Relaxed structures: NiCu15

One point defect at a time was put into NiCu15: Cu vacancy (site 1 of 5); Cu vacancy (site 3 of 5); O interstitial. The perfect cell has 48 atoms. Its lattice was held, and the atoms relaxed.

NiCu15 (P-6m2), relaxed in r2SCAN+rVV10:
{"group": "P-6m2", "cell": {"a": 5.019, "c": 8.238}, "sites": [["Cu", "1b", 0, 0, 0.5], ["Cu", "2i", "2/3", "1/3", 0.2499], ["Cu", "3j", 0.0001, 0.5001, 0], ["Cu", "3k", 0.0006, 0.5003, 0.5], ["Cu", "6n", 0.166, 0.332, 0.2487], ["Ni", "1a", 0, 0, 0]]}

A neutral Cu vacancy (site 1 of 5) in NiCu15 (P-6m2), 48-atom cell, relaxed in r2SCAN:
{"group": "P-62m", "cell": {"a": 8.731, "c": 8.273}, "sites": [["Cu", "2d", "1/3", "2/3", 0.5], ["Cu", "3f", 0, 0.5, 0], ["Cu", "3g", 0, 0.4995, 0.5], ["Cu", "6i", 0, 0.1645, 0.2506], ["Cu", "6i", 0, 0.6674, 0.2505], ["Cu", "6j", 0.1663, 0.8336, 0], ["Cu", "6k", 0.1646, 0.3299, 0.5], ["Cu", "12l", 0.1674, 0.4997, 0.2489], ["Ni", "1a", 0, 0, 0], ["Ni", "2c", "1/3", "2/3", 0]]}

A neutral Cu vacancy (site 1 of 5) in NiCu15 (P-6m2), 48-atom cell, relaxed in PBEsol:
{"group": "P-62m", "cell": {"a": 8.697, "c": 8.246}, "sites": [["Cu", "2d", "1/3", "2/3", 0.5], ["Cu", "3f", 0, 0.5, 0], ["Cu", "3g", 0, 0.4995, 0.5], ["Cu", "6i", 0, 0.1644, 0.2508], ["Cu", "6i", 0, 0.6673, 0.2505], ["Cu", "6j", 0.1664, 0.3327, 0], ["Cu", "6k", 0.1646, 0.3297, 0.5], ["Cu", "12l", 0.1674, 0.4997, 0.249], ["Ni", "1a", 0, 0, 0], ["Ni", "2c", "1/3", "2/3", 0]]}

A neutral Cu vacancy (site 1 of 5) in NiCu15 (P-6m2), 48-atom cell, relaxed in r2SCAN+rVV10:
{"group": "P-62m", "cell": {"a": 8.694, "c": 8.238}, "sites": [["Cu", "2d", "1/3", "2/3", 0.5], ["Cu", "3f", 0, 0.5, 0], ["Cu", "3g", 0, 0.4995, 0.5], ["Cu", "6i", 0, 0.1643, 0.251], ["Cu", "6i", 0, 0.6673, 0.2504], ["Cu", "6j", 0.1663, 0.8337, 0], ["Cu", "6k", 0.1645, 0.3295, 0.5], ["Cu", "12l", 0.1674, 0.4997, 0.249], ["Ni", "1a", 0, 0, 0], ["Ni", "2c", "1/3", "2/3", 0]]}

A neutral Cu vacancy (site 3 of 5) in NiCu15 (P-6m2), 48-atom cell, relaxed in r2SCAN:
{"group": "Amm2", "cell": {"a": 8.273, "b": 15.123, "c": 8.731}, "sites": [["Cu", "2b", 0.5, 0, 0.167], ["Cu", "2b", 0.5, 0, 0.6665], ["Cu", "4c", 0.2474, 0, 0.0017], ["Cu", "4c", 0.2479, 0, 0.4997], ["Cu", "4d", 0, 0.0825, 0.4134], ["Cu", "4d", 0, 0.0826, 0.9203], ["Cu", "4d", 0, 0.1663, 0.6667], ["Cu", "4d", 0, 0.2499, 0.9167], ["Cu", "4e", 0.5, 0.083, 0.4159], ["Cu", "4e", 0.5, 0.0833, 0.9169], ["Cu", "4e", 0.5, 0.1663, 0.1668], ["Cu", "4e", 0.5, 0.1666, 0.6669], ["Cu", "4e", 0.5, 0.2498, 0.9168], ["Cu", "8f", 0.2451, 0.0827, 0.2483], ["Cu", "8f", 0.248, 0.1663, 0.0012], ["Cu", "8f", 0.2481, 0.083, 0.7506], ["Cu", "8f", 0.2487, 0.2494, 0.2493], ["Cu", "8f", 0.2496, 0.1661, 0.4994], ["Ni", "2a", 0, 0, 0.6668], ["Ni", "4d", 0, 0.1666, 0.1671]]}

A neutral Cu vacancy (site 3 of 5) in NiCu15 (P-6m2), 48-atom cell, relaxed in PBEsol:
{"group": "Amm2", "cell": {"a": 8.246, "b": 15.064, "c": 8.697}, "sites": [["Cu", "2b", 0.5, 0, 0.167], ["Cu", "2b", 0.5, 0, 0.6665], ["Cu", "4c", 0.2472, 0, 0.0018], ["Cu", "4c", 0.248, 0, 0.4997], ["Cu", "4d", 0, 0.0824, 0.4134], ["Cu", "4d", 0, 0.0826, 0.9204], ["Cu", "4d", 0, 0.1664, 0.6667], ["Cu", "4d", 0, 0.25, 0.9167], ["Cu", "4e", 0.5, 0.083, 0.4158], ["Cu", "4e", 0.5, 0.0833, 0.917], ["Cu", "4e", 0.5, 0.1663, 0.1669], ["Cu", "4e", 0.5, 0.1666, 0.6669], ["Cu", "4e", 0.5, 0.2498, 0.9168], ["Cu", "8f", 0.2451, 0.0827, 0.2483], ["Cu", "8f", 0.2481, 0.1664, 0.0011], ["Cu", "8f", 0.2482, 0.083, 0.7506], ["Cu", "8f", 0.2487, 0.2494, 0.2493], ["Cu", "8f", 0.2496, 0.1661, 0.4994], ["Ni", "2a", 0, 0, 0.6668], ["Ni", "4d", 0, 0.1664, 0.167]]}

A neutral Cu vacancy (site 3 of 5) in NiCu15 (P-6m2), 48-atom cell, relaxed in r2SCAN+rVV10:
{"group": "Amm2", "cell": {"a": 8.238, "b": 15.058, "c": 8.694}, "sites": [["Cu", "2b", 0.5, 0, 0.167], ["Cu", "2b", 0.5, 0, 0.6665], ["Cu", "4c", 0.2471, 0, 0.0019], ["Cu", "4c", 0.248, 0, 0.4998], ["Cu", "4d", 0, 0.0824, 0.4133], ["Cu", "4d", 0, 0.0826, 0.9205], ["Cu", "4d", 0, 0.1664, 0.6667], ["Cu", "4d", 0, 0.25, 0.9167], ["Cu", "4e", 0.5, 0.083, 0.4158], ["Cu", "4e", 0.5, 0.0833, 0.917], ["Cu", "4e", 0.5, 0.1662, 0.1669], ["Cu", "4e", 0.5, 0.1666, 0.6669], ["Cu", "4e", 0.5, 0.2498, 0.9168], ["Cu", "8f", 0.245, 0.0827, 0.2482], ["Cu", "8f", 0.2481, 0.1664, 0.0011], ["Cu", "8f", 0.2482, 0.083, 0.7507], ["Cu", "8f", 0.2487, 0.2494, 0.2493], ["Cu", "8f", 0.2496, 0.1661, 0.4994], ["Ni", "2a", 0, 0, 0.6668], ["Ni", "4d", 0, 0.1664, 0.167]]}

A neutral O interstitial in NiCu15 (P-6m2), 48-atom cell, relaxed in r2SCAN:
{"group": "P31m", "cell": {"a": 8.731, "c": 8.273}, "sites": [["Cu", "3c", 0, 0.1675, 0.0028], ["Cu", "3c", 0, 0.1819, 0.487], ["Cu", "3c", 0, 0.3355, 0.751], ["Cu", "3c", 0, 0.3369, 0.2472], ["Cu", "3c", 0, 0.6647, 0.4991], ["Cu", "3c", 0, 0.8179, 0.7644], ["Cu", "3c", 0, 0.8316, 0.2461], ["Cu", "6d", 0.1667, 0.6676, 0.2489], ["Cu", "6d", 0.1673, 0.6651, 0.7514], ["Cu", "6d", 0.1675, 0.4996, 0], ["Cu", "6d", 0.1682, 0.5031, 0.4998], ["Ni", "3c", 0, 0.663, 0.0022], ["O", "1a", 0, 0, 0.626]]}

A neutral O interstitial in NiCu15 (P-6m2), 48-atom cell, relaxed in PBEsol:
{"group": "P31m", "cell": {"a": 8.697, "c": 8.246}, "sites": [["Cu", "3c", 0, 0.1674, 0.0026], ["Cu", "3c", 0, 0.1819, 0.4873], ["Cu", "3c", 0, 0.335, 0.7508], ["Cu", "3c", 0, 0.3369, 0.2471], ["Cu", "3c", 0, 0.6652, 0.4993], ["Cu", "3c", 0, 0.8179, 0.7639], ["Cu", "3c", 0, 0.8318, 0.2463], ["Cu", "6d", 0.1667, 0.6676, 0.2491], ["Cu", "6d", 0.1673, 0.6649, 0.7514], ["Cu", "6d", 0.1675, 0.4996, 0.9999], ["Cu", "6d", 0.1681, 0.5033, 0.4998], ["Ni", "3c", 0, 0.6631, 0.0023], ["O", "1a", 0, 0, 0.6259]]}

A neutral O interstitial in NiCu15 (P-6m2), 48-atom cell, relaxed in r2SCAN+rVV10:
{"group": "P31m", "cell": {"a": 8.694, "c": 8.238}, "sites": [["Cu", "3c", 0, 0.1675, 0.0027], ["Cu", "3c", 0, 0.182, 0.487], ["Cu", "3c", 0, 0.3352, 0.7509], ["Cu", "3c", 0, 0.337, 0.2471], ["Cu", "3c", 0, 0.665, 0.4992], ["Cu", "3c", 0, 0.8178, 0.7643], ["Cu", "3c", 0, 0.8317, 0.2462], ["Cu", "6d", 0.1667, 0.6676, 0.2491], ["Cu", "6d", 0.1673, 0.665, 0.7514], ["Cu", "6d", 0.1675, 0.4996, 0.9999], ["Cu", "6d", 0.1681, 0.5032, 0.4998], ["Ni", "3c", 0, 0.6629, 0.0023], ["O", "1a", 0, 0, 0.6261]]}
